Relaxed structures: MgSiO3

In MgSiO3, one Si atom in 12 was replaced by As or Nb. All runs used one cell of 60 atoms, in which the atoms and the lattice relaxed.

MgSiO3 (Cmcm), relaxed in HSEsol:
{"group": "Cmcm", "cell": {"a": 2.665, "b": 9.024, "c": 6.606}, "sites": [["Mg", "4c", 0, 0.2598, 0.25], ["O", "4c", 0, 0.0724, 0.75], ["O", "8f", 0, 0.3738, 0.5558], ["Si", "4a", 0, 0, 0]]}

As substituting for Si in MgSiO3 (Cmcm), 1 in 12, spin-polarized, relaxed in HSE06:
{"group": "C2/m", "cell": {"a": 16.165, "b": 8.107, "c": 9.128, "beta": 124.12}, "sites": [["As", "2a", 0, 0, 0], ["Mg", "4i", 0.1237, 0.5, 0.3609], ["Mg", "4i", 0.1317, 0, 0.8676], ["Mg", "8j", 0.1244, 0.3338, 0.862], ["Mg", "8j", 0.1268, 0.1693, 0.3701], ["O", "4i", 0.0273, 0.5, 0.9025], ["O", "4i", 0.0277, 0, 0.4022], ["O", "4i", 0.1241, 0.5, 0.6964], ["O", "4i", 0.1329, 0, 0.2166], ["O", "4i", 0.2225, 0.5, 0.0962], ["O", "4i", 0.2228, 0, 0.5986], ["O", "8j", 0.0278, 0.3341, 0.4035], ["O", "8j", 0.0292, 0.1836, 0.8963], ["O", "8j", 0.1251, 0.1665, 0.6976], ["O", "8j", 0.1259, 0.3331, 0.1984], ["O", "8j", 0.2197, 0.3311, 0.5936], ["O", "8j", 0.2233, 0.1648, 0.0999], ["Si", "2d", 0, 0.5, 0.5], ["Si", "4g", 0, 0.3376, 0], ["Si", "4h", 0, 0.1665, 0.5], ["Si", "4i", 0.2464, 0.5, 0.7441], ["Si", "8j", 0.2498, 0.3331, 0.2503]]}

As substituting for Si in MgSiO3 (Cmcm), 1 in 12, spin-polarized, relaxed in PBEsol:
{"group": "C2/m", "cell": {"a": 16.223, "b": 8.147, "c": 9.156, "beta": 124.15}, "sites": [["As", "2a", 0, 0, 0], ["Mg", "4i", 0.1237, 0.5, 0.3612], ["Mg", "4i", 0.1302, 0, 0.8667], ["Mg", "8j", 0.1251, 0.3339, 0.8631], ["Mg", "8j", 0.1265, 0.1693, 0.37], ["O", "4i", 0.0271, 0.5, 0.9016], ["O", "4i", 0.0274, 0, 0.4009], ["O", "4i", 0.1242, 0.5, 0.6966], ["O", "4i", 0.1332, 0, 0.2172], ["O", "4i", 0.2226, 0.5, 0.0954], ["O", "4i", 0.2228, 0, 0.5977], ["O", "8j", 0.0277, 0.3343, 0.4026], ["O", "8j", 0.0288, 0.184, 0.8944], ["O", "8j", 0.1251, 0.1665, 0.6975], ["O", "8j", 0.1259, 0.333, 0.1982], ["O", "8j", 0.2198, 0.3311, 0.5928], ["O", "8j", 0.2233, 0.1649, 0.0989], ["Si", "2d", 0, 0.5, 0.5], ["Si", "4g", 0, 0.3376, 0], ["Si", "4h", 0, 0.1668, 0.5], ["Si", "4i", 0.2464, 0.5, 0.7442], ["Si", "8j", 0.2498, 0.3332, 0.2503]]}

As substituting for Si in MgSiO3 (Cmcm), 1 in 12, spin-polarized, relaxed in r2SCAN:
{"group": "C2/m", "cell": {"a": 16.189, "b": 8.125, "c": 9.136, "beta": 124.12}, "sites": [["As", "2a", 0, 0, 0], ["Mg", "4i", 0.1238, 0.5, 0.3615], ["Mg", "4i", 0.1307, 0, 0.8672], ["Mg", "8j", 0.1249, 0.3339, 0.863], ["Mg", "8j", 0.1265, 0.1693, 0.3701], ["O", "4i", 0.0273, 0.5, 0.9022], ["O", "4i", 0.0276, 0, 0.4017], ["O", "4i", 0.1242, 0.5, 0.6967], ["O", "4i", 0.1331, 0, 0.2173], ["O", "4i", 0.2225, 0.5, 0.0957], ["O", "4i", 0.2226, 0, 0.5981], ["O", "8j", 0.0278, 0.3343, 0.4033], ["O", "8j", 0.029, 0.1842, 0.8954], ["O", "8j", 0.1251, 0.1665, 0.6977], ["O", "8j", 0.1259, 0.3332, 0.1985], ["O", "8j", 0.2197, 0.3312, 0.5932], ["O", "8j", 0.2232, 0.1649, 0.0993], ["Si", "2d", 0, 0.5, 0.5], ["Si", "4g", 0, 0.3377, 0], ["Si", "4h", 0, 0.1667, 0.5], ["Si", "4i", 0.2464, 0.5, 0.7442], ["Si", "8j", 0.2498, 0.3332, 0.2504]]}

As substituting for Si in MgSiO3 (Cmcm), 1 in 12, spin-polarized, relaxed in HSEsol:
{"group": "C2/m", "cell": {"a": 16.064, "b": 8.063, "c": 9.066, "beta": 124.12}, "sites": [["As", "2a", 0, 0, 0], ["Mg", "4i", 0.1236, 0.5, 0.3616], ["Mg", "4i", 0.1308, 0, 0.8675], ["Mg", "8j", 0.1249, 0.3339, 0.8632], ["Mg", "8j", 0.1266, 0.1692, 0.3704], ["O", "4i", 0.0274, 0.5, 0.9021], ["O", "4i", 0.0276, 0, 0.4016], ["O", "4i", 0.1242, 0.5, 0.6964], ["O", "4i", 0.1327, 0, 0.2162], ["O", "4i", 0.2224, 0.5, 0.0957], ["O", "4i", 0.2227, 0, 0.598], ["O", "8j", 0.0279, 0.3342, 0.4032], ["O", "8j", 0.0292, 0.1832, 0.8958], ["O", "8j", 0.1251, 0.1665, 0.6973], ["O", "8j", 0.1258, 0.3331, 0.1981], ["O", "8j", 0.2197, 0.3312, 0.5932], ["O", "8j", 0.2232, 0.165, 0.0992], ["Si", "2d", 0, 0.5, 0.5], ["Si", "4g", 0, 0.3375, 0], ["Si", "4h", 0, 0.1667, 0.5], ["Si", "4i", 0.2465, 0.5, 0.7442], ["Si", "8j", 0.2498, 0.3332, 0.2504]]}

Nb substituting for Si in MgSiO3 (Cmcm), 1 in 12, spin-polarized, relaxed in HSE06:
{"group": "C2/m", "cell": {"a": 16.112, "b": 8.156, "c": 9.135, "beta": 123.5}, "sites": [["Mg", "4i", 0.1217, 0.5, 0.3578], ["Mg", "4i", 0.1346, 0, 0.8703], ["Mg", "8j", 0.1226, 0.334, 0.8589], ["Mg", "8j", 0.1311, 0.1701, 0.3763], ["Nb", "2a", 0, 0, 0], ["O", "4i", 0.0279, 0.5, 0.9037], ["O", "4i", 0.0286, 0, 0.4028], ["O", "4i", 0.1229, 0.5, 0.6946], ["O", "4i", 0.1344, 0, 0.2189], ["O", "4i", 0.2233, 0.5, 0.0976], ["O", "4i", 0.2234, 0, 0.5993], ["O", "8j", 0.0287, 0.3342, 0.4048], ["O", "8j", 0.0323, 0.1917, 0.9001], ["O", "8j", 0.1246, 0.166, 0.6969], ["O", "8j", 0.1264, 0.3331, 0.2002], ["O", "8j", 0.2201, 0.3307, 0.5936], ["O", "8j", 0.2255, 0.164, 0.1032], ["Si", "2d", 0, 0.5, 0.5], ["Si", "4g", 0, 0.3398, 0], ["Si", "4h", 0, 0.1661, 0.5], ["Si", "4i", 0.2448, 0.5, 0.7417], ["Si", "8j", 0.2497, 0.3332, 0.2499]]}

Nb substituting for Si in MgSiO3 (Cmcm), 1 in 12, spin-polarized, relaxed in PBEsol:
{"group": "C2/m", "cell": {"a": 16.163, "b": 8.193, "c": 9.153, "beta": 123.52}, "sites": [["Mg", "4i", 0.1221, 0.5, 0.3588], ["Mg", "4i", 0.1321, 0, 0.8689], ["Mg", "8j", 0.1237, 0.3342, 0.8608], ["Mg", "8j", 0.1305, 0.17, 0.3757], ["Nb", "2a", 0, 0, 0], ["O", "4i", 0.0279, 0.5, 0.9029], ["O", "4i", 0.0283, 0, 0.4012], ["O", "4i", 0.123, 0.5, 0.6951], ["O", "4i", 0.1343, 0, 0.2179], ["O", "4i", 0.2233, 0, 0.5981], ["O", "4i", 0.2234, 0.5, 0.0968], ["O", "8j", 0.0287, 0.3343, 0.4038], ["O", "8j", 0.0322, 0.1912, 0.8995], ["O", "8j", 0.1245, 0.1661, 0.6968], ["O", "8j", 0.1263, 0.333, 0.2001], ["O", "8j", 0.2202, 0.3308, 0.593], ["O", "8j", 0.2254, 0.1644, 0.1019], ["Si", "2d", 0, 0.5, 0.5], ["Si", "4g", 0, 0.3398, 0], ["Si", "4h", 0, 0.1665, 0.5], ["Si", "4i", 0.2449, 0.5, 0.7421], ["Si", "8j", 0.2498, 0.3333, 0.25]]}

Nb substituting for Si in MgSiO3 (Cmcm), 1 in 12, spin-polarized, relaxed in r2SCAN:
{"group": "C2/m", "cell": {"a": 16.135, "b": 8.175, "c": 9.14, "beta": 123.5}, "sites": [["Mg", "4i", 0.1218, 0.5, 0.3585], ["Mg", "4i", 0.1335, 0, 0.8698], ["Mg", "8j", 0.1234, 0.3342, 0.8603], ["Mg", "8j", 0.1308, 0.1702, 0.3763], ["Nb", "2a", 0, 0, 0], ["O", "4i", 0.0279, 0.5, 0.9035], ["O", "4i", 0.0285, 0, 0.4022], ["O", "4i", 0.123, 0.5, 0.695], ["O", "4i", 0.1346, 0, 0.2194], ["O", "4i", 0.2233, 0, 0.5988], ["O", "4i", 0.2233, 0.5, 0.0971], ["O", "8j", 0.0288, 0.3343, 0.4045], ["O", "8j", 0.0322, 0.1922, 0.8996], ["O", "8j", 0.1246, 0.1661, 0.6971], ["O", "8j", 0.1264, 0.3332, 0.2003], ["O", "8j", 0.22, 0.3307, 0.5932], ["O", "8j", 0.2253, 0.1642, 0.1025], ["Si", "2d", 0, 0.5, 0.5], ["Si", "4g", 0, 0.3399, 0], ["Si", "4h", 0, 0.1664, 0.5], ["Si", "4i", 0.2448, 0.5, 0.7417], ["Si", "8j", 0.2497, 0.3333, 0.25]]}

Nb substituting for Si in MgSiO3 (Cmcm), 1 in 12, spin-polarized, relaxed in HSEsol:
{"group": "C2/m", "cell": {"a": 16.021, "b": 8.112, "c": 9.071, "beta": 123.57}, "sites": [["Mg", "4i", 0.1219, 0.5, 0.3589], ["Mg", "4i", 0.1332, 0, 0.8696], ["Mg", "8j", 0.1235, 0.3342, 0.8608], ["Mg", "8j", 0.1304, 0.1702, 0.376], ["Nb", "2a", 0, 0, 0], ["O", "4i", 0.0279, 0.5, 0.9032], ["O", "4i", 0.0284, 0, 0.402], ["O", "4i", 0.123, 0.5, 0.6948], ["O", "4i", 0.1345, 0, 0.2188], ["O", "4i", 0.2232, 0.5, 0.0969], ["O", "4i", 0.2232, 0, 0.5986], ["O", "8j", 0.0287, 0.3342, 0.4044], ["O", "8j", 0.0321, 0.1914, 0.8992], ["O", "8j", 0.1246, 0.1661, 0.6967], ["O", "8j", 0.1263, 0.3331, 0.1998], ["O", "8j", 0.2199, 0.3308, 0.5931], ["O", "8j", 0.2251, 0.1643, 0.1022], ["Si", "2d", 0, 0.5, 0.5], ["Si", "4g", 0, 0.3398, 0], ["Si", "4h", 0, 0.1664, 0.5], ["Si", "4i", 0.2449, 0.5, 0.7418], ["Si", "8j", 0.2498, 0.3333, 0.25]]}
